Relaxed structures: IrCoGe2

In IrCoGe2, every Ge atom was replaced by Al or Si. Each began in the structure of IrCoGe2, and the atoms and the lattice relaxed within its symmetry.

IrCoAl2 (P21), spin-polarized, relaxed in PBE:
{"group": "P2_1", "cell": {"a": 4.731, "b": 4.761, "c": 4.743, "beta": 90.34}, "sites": [["Al", "2a", 0.1671, 0.6549, 0.5961], ["Al", "2a", 0.3482, 0.3457, 0.0981], ["Co", "2a", 0.3593, 0.1415, 0.6032], ["Ir", "2a", 0.149, 0.8578, 0.1165]]}

IrCoSi2 (P21), held on the lattice of IrCoGe2, relaxed in PBE:
{"group": "P2_1", "cell": {"a": 4.834, "b": 4.83, "c": 4.847, "beta": 90.48}, "sites": [["Co", "2a", 0.3531, 0.1049, 0.3999], ["Ir", "2a", 0.1451, 0.3928, 0.8857], ["Si", "2a", 0.0812, 0.8329, 0.6574], ["Si", "2a", 0.417, 0.6695, 0.1883]]}
